Relaxed structures: W2SnS4Se2

In W2SnS4Se2, a fraction x of the S atoms was replaced by Te. Every composition used one cell of 18 atoms with 8 of these sites, and the atoms and the lattice relaxed.

W2SnS4Se2 (P1), relaxed in rev-vdW-DF2 (VASP):
18
Lattice="-0.0021 6.6774 0.0005 2.0209 -3.3398 -6.1472 -9.0561 1.6723 0.0265" pbc="T T T"
W 1.764 -0.001 -6.134
W 1.763 3.338 -6.134
S -2.711 -1.67 -4.6
S -0.036 0 -4.584
S -2.712 1.669 -4.6
S -0.037 3.338 -4.584
Se -6.239 0.003 -4.442
Se -6.24 3.342 -4.442
Se -2.037 0.001 -1.764
Se -2.038 3.34 -1.764
S -4.749 1.67 -1.578
S -4.75 5.009 -1.578
S -8.29 3.343 -1.458
S -8.291 6.682 -1.458
W -2.865 1.67 -0.011
Sn -6 3.339 -0.014
W -2.866 5.009 -0.01
Sn -6.001 6.677 -0.014

W2SnTe4Se2 (P1), relaxed in rev-vdW-DF2 (VASP):
18
Lattice="-0.0062 6.7071 -0.001 2.14 -3.354 -6.8981 -10.377 1.6903 -0.2305" pbc="T T T"
Se -7.505 0.018 -5.567
Se -7.508 3.372 -5.568
Te -3.175 1.677 -5.131
Te -3.178 5.03 -5.131
Te -0.169 0.003 -4.99
Te -0.172 3.357 -4.99
Te -9.549 3.372 -2.056
Te -9.552 6.725 -2.056
Te -5.212 1.678 -2.014
Te -5.215 5.031 -2.014
Se -2.234 0.003 -1.78
Se -2.238 3.357 -1.78
Sn -7.186 3.36 -0.172
Sn -7.19 6.714 -0.173
W -3.116 1.68 -0.089
W -3.119 5.034 -0.09
W -0.418 3.357 -0.023
W -0.421 6.71 -0.024
